Relaxed structures: CdCu7O8

Biaxial strain was applied to CdCu7O8 in the (0001) plane. Positive strain is tensile. Indices refer to the conventional cell of the ordered crystal (P3m1). The atoms and the rest of the lattice relaxed, so that the only stress is the imposed one.

CdCu7O8 (P3m1), -0.5% biaxial strain in the (0001) plane, relaxed in r2SCAN (VASP):
{"group": "P3m1", "cell": {"a": 3.148, "c": 21.769}, "sites": [["Cd", "1a", 0, 0, 0.6315], ["Cu", "1a", 0, 0, 0.1272], ["Cu", "1a", 0, 0, 0.3692], ["Cu", "1a", 0, 0, 0.8851], ["Cu", "1c", "2/3", "1/3", 0.0063], ["Cu", "1c", "2/3", "1/3", 0.248], ["Cu", "1c", "2/3", "1/3", 0.4905], ["Cu", "1c", "2/3", "1/3", 0.7644], ["O", "1a", 0, 0, 0.2155], ["O", "1a", 0, 0, 0.4569], ["O", "1a", 0, 0, 0.7318], ["O", "1a", 0, 0, 0.9732], ["O", "1c", "2/3", "1/3", 0.0943], ["O", "1c", "2/3", "1/3", 0.3361], ["O", "1c", "2/3", "1/3", 0.5778], ["O", "1c", "2/3", "1/3", 0.853]]}

CdCu7O8 (P3m1), -0.5% biaxial strain in the (0001) plane, relaxed in PBEsol (VASP):
{"group": "P3m1", "cell": {"a": 3.129, "c": 21.791}, "sites": [["Cd", "1a", 0, 0, 0.6318], ["Cu", "1a", 0, 0, 0.1275], ["Cu", "1a", 0, 0, 0.3695], ["Cu", "1a", 0, 0, 0.8854], ["Cu", "1c", "2/3", "1/3", 0.0066], ["Cu", "1c", "2/3", "1/3", 0.2483], ["Cu", "1c", "2/3", "1/3", 0.4908], ["Cu", "1c", "2/3", "1/3", 0.7645], ["O", "1a", 0, 0, 0.2152], ["O", "1a", 0, 0, 0.4567], ["O", "1a", 0, 0, 0.7318], ["O", "1a", 0, 0, 0.9729], ["O", "1c", "2/3", "1/3", 0.094], ["O", "1c", "2/3", "1/3", 0.3358], ["O", "1c", "2/3", "1/3", 0.5773], ["O", "1c", "2/3", "1/3", 0.8526]]}

CdCu7O8 (P3m1), -1% biaxial strain in the (0001) plane, relaxed in r2SCAN (VASP):
{"group": "P3m1", "cell": {"a": 3.132, "c": 21.883}, "sites": [["Cd", "1a", 0, 0, 0.6316], ["Cu", "1a", 0, 0, 0.1276], ["Cu", "1a", 0, 0, 0.3696], ["Cu", "1a", 0, 0, 0.8855], ["Cu", "1c", "2/3", "1/3", 0.0067], ["Cu", "1c", "2/3", "1/3", 0.2484], ["Cu", "1c", "2/3", "1/3", 0.4908], ["Cu", "1c", "2/3", "1/3", 0.7646], ["O", "1a", 0, 0, 0.2152], ["O", "1a", 0, 0, 0.4567], ["O", "1a", 0, 0, 0.7313], ["O", "1a", 0, 0, 0.9729], ["O", "1c", "2/3", "1/3", 0.094], ["O", "1c", "2/3", "1/3", 0.3358], ["O", "1c", "2/3", "1/3", 0.5775], ["O", "1c", "2/3", "1/3", 0.8525]]}

CdCu7O8 (P3m1), -1% biaxial strain in the (0001) plane, relaxed in PBEsol (VASP):
{"group": "P3m1", "cell": {"a": 3.113, "c": 21.903}, "sites": [["Cd", "1a", 0, 0, 0.632], ["Cu", "1a", 0, 0, 0.1278], ["Cu", "1a", 0, 0, 0.3699], ["Cu", "1a", 0, 0, 0.8857], ["Cu", "1c", "2/3", "1/3", 0.0069], ["Cu", "1c", "2/3", "1/3", 0.2486], ["Cu", "1c", "2/3", "1/3", 0.4912], ["Cu", "1c", "2/3", "1/3", 0.7648], ["O", "1a", 0, 0, 0.2149], ["O", "1a", 0, 0, 0.4564], ["O", "1a", 0, 0, 0.7313], ["O", "1a", 0, 0, 0.9726], ["O", "1c", "2/3", "1/3", 0.0937], ["O", "1c", "2/3", "1/3", 0.3356], ["O", "1c", "2/3", "1/3", 0.577], ["O", "1c", "2/3", "1/3", 0.8522]]}

CdCu7O8 (P3m1), -1.5% biaxial strain in the (0001) plane, relaxed in r2SCAN (VASP):
{"group": "P3m1", "cell": {"a": 3.116, "c": 21.99}, "sites": [["Cd", "1a", 0, 0, 0.6318], ["Cu", "1a", 0, 0, 0.1279], ["Cu", "1a", 0, 0, 0.3701], ["Cu", "1a", 0, 0, 0.8857], ["Cu", "1c", "2/3", "1/3", 0.007], ["Cu", "1c", "2/3", "1/3", 0.2487], ["Cu", "1c", "2/3", "1/3", 0.4912], ["Cu", "1c", "2/3", "1/3", 0.7649], ["O", "1a", 0, 0, 0.2149], ["O", "1a", 0, 0, 0.4565], ["O", "1a", 0, 0, 0.7309], ["O", "1a", 0, 0, 0.9726], ["O", "1c", "2/3", "1/3", 0.0937], ["O", "1c", "2/3", "1/3", 0.3356], ["O", "1c", "2/3", "1/3", 0.5772], ["O", "1c", "2/3", "1/3", 0.8521]]}

CdCu7O8 (P3m1), -1.5% biaxial strain in the (0001) plane, relaxed in PBEsol (VASP):
{"group": "P3m1", "cell": {"a": 3.097, "c": 22.012}, "sites": [["Cd", "1a", 0, 0, 0.6322], ["Cu", "1a", 0, 0, 0.1281], ["Cu", "1a", 0, 0, 0.3703], ["Cu", "1a", 0, 0, 0.886], ["Cu", "1c", "2/3", "1/3", 0.0071], ["Cu", "1c", "2/3", "1/3", 0.2489], ["Cu", "1c", "2/3", "1/3", 0.4915], ["Cu", "1c", "2/3", "1/3", 0.7651], ["O", "1a", 0, 0, 0.2147], ["O", "1a", 0, 0, 0.4562], ["O", "1a", 0, 0, 0.7309], ["O", "1a", 0, 0, 0.9723], ["O", "1c", "2/3", "1/3", 0.0934], ["O", "1c", "2/3", "1/3", 0.3353], ["O", "1c", "2/3", "1/3", 0.5768], ["O", "1c", "2/3", "1/3", 0.8518]]}

CdCu7O8 (P3m1), -1.5% biaxial strain in the (0001) plane, other dimensions held, relaxed in r2SCAN (VASP):
{"group": "P3m1", "cell": {"a": 3.116, "c": 21.654}, "sites": [["Cd", "1a", 0, 0, 0.6318], ["Cu", "1a", 0, 0, 0.1274], ["Cu", "1a", 0, 0, 0.3693], ["Cu", "1a", 0, 0, 0.8854], ["Cu", "1c", "2/3", "1/3", 0.0065], ["Cu", "1c", "2/3", "1/3", 0.2482], ["Cu", "1c", "2/3", "1/3", 0.4906], ["Cu", "1c", "2/3", "1/3", 0.7646], ["O", "1a", 0, 0, 0.2153], ["O", "1a", 0, 0, 0.4567], ["O", "1a", 0, 0, 0.7315], ["O", "1a", 0, 0, 0.9731], ["O", "1c", "2/3", "1/3", 0.0941], ["O", "1c", "2/3", "1/3", 0.3359], ["O", "1c", "2/3", "1/3", 0.5774], ["O", "1c", "2/3", "1/3", 0.8528]]}

CdCu7O8 (P3m1), -1.5% biaxial strain in the (0001) plane, other dimensions held, relaxed in PBEsol (VASP):
{"group": "P3m1", "cell": {"a": 3.097, "c": 21.677}, "sites": [["Cd", "1a", 0, 0, 0.6322], ["Cu", "1a", 0, 0, 0.1277], ["Cu", "1a", 0, 0, 0.3696], ["Cu", "1a", 0, 0, 0.8856], ["Cu", "1c", "2/3", "1/3", 0.0068], ["Cu", "1c", "2/3", "1/3", 0.2484], ["Cu", "1c", "2/3", "1/3", 0.4909], ["Cu", "1c", "2/3", "1/3", 0.7648], ["O", "1a", 0, 0, 0.215], ["O", "1a", 0, 0, 0.4564], ["O", "1a", 0, 0, 0.7315], ["O", "1a", 0, 0, 0.9728], ["O", "1c", "2/3", "1/3", 0.0939], ["O", "1c", "2/3", "1/3", 0.3356], ["O", "1c", "2/3", "1/3", 0.577], ["O", "1c", "2/3", "1/3", 0.8524]]}
